Computed properties of Rh4CoPtAl6 (P4/mmm)

This crystal was built from Ru4CoPtAl6 (P4/mmm; itself made from RuAl by substitution) by replacing Ru by Rh.

How was it computed?
The geometry is from r2SCAN (VASP, 450 eV cutoff) under symmetry constraints. Single-point runs followed with all-electron PBEsol (FLEUR). Values from the machine-learned potential PET-OMat-S follow a separate relaxation.

Computing times, on virtual CPUs of a shared Intel Xeon server
Method | k-points | One run
r2SCAN (VASP) | 12×12×2 | not given
PBEsol (FLEUR) | 12×12×2 | 14 min on 8 CPUs
LAK (VASP) | 12×12×2 | not given
PET-OMat-S | n/a | under 1 s on 1 CPU
One run is the wall time to compute the 12-atom cell from scratch, at fixed geometry with those k-points, plus any analysis of its bands, orbitals and charges, which differs between methods.

r2SCAN tends to overstate a metal's moments. The density of states is a broadened average over interpolated bands, and can be 20% or more from the value at the Fermi level itself. The spins were started parallel, and another order may lie lower.

Where are the atoms?
The crystal is tetragonal (P4/mmm). Its primitive cell in POSCAR format:
Rh4CoPtAl6
1.0
-2.936 0 0
0 -2.936 0
0 0 18.271
Al Co Rh Pt
6 1 4 1
Direct
0 0 0.5918
0 0 0.7596
0 0 0.9258
0 0 0.0742
0 0 0.2404
0 0 0.4082
0.5 0.5 0
0.5 0.5 0.6761
0.5 0.5 0.8423
0.5 0.5 0.1577
0.5 0.5 0.3239
0.5 0.5 0.5

What does the calculation predict?
Property | r2SCAN | PET-OMat-S | PBEsol
Formation energy (eV/atom) | −1.034 | −0.967 | n/a
Spin moment per atom (μB) | 0.04 | n/a | 0.01
Volume per atom (Å³) | 13.13 | 13.42 | n/a
Bulk modulus (GPa) | n/a | 184 | n/a
Density of states within 0.4 eV of E_F (states/eV per atom) | 0.30 | n/a | 0.35

It has no band gap in r2SCAN.

What is known of its stability?
At 0 K, PET-OMat-S finds no imaginary vibration in a supercell of 48 atoms.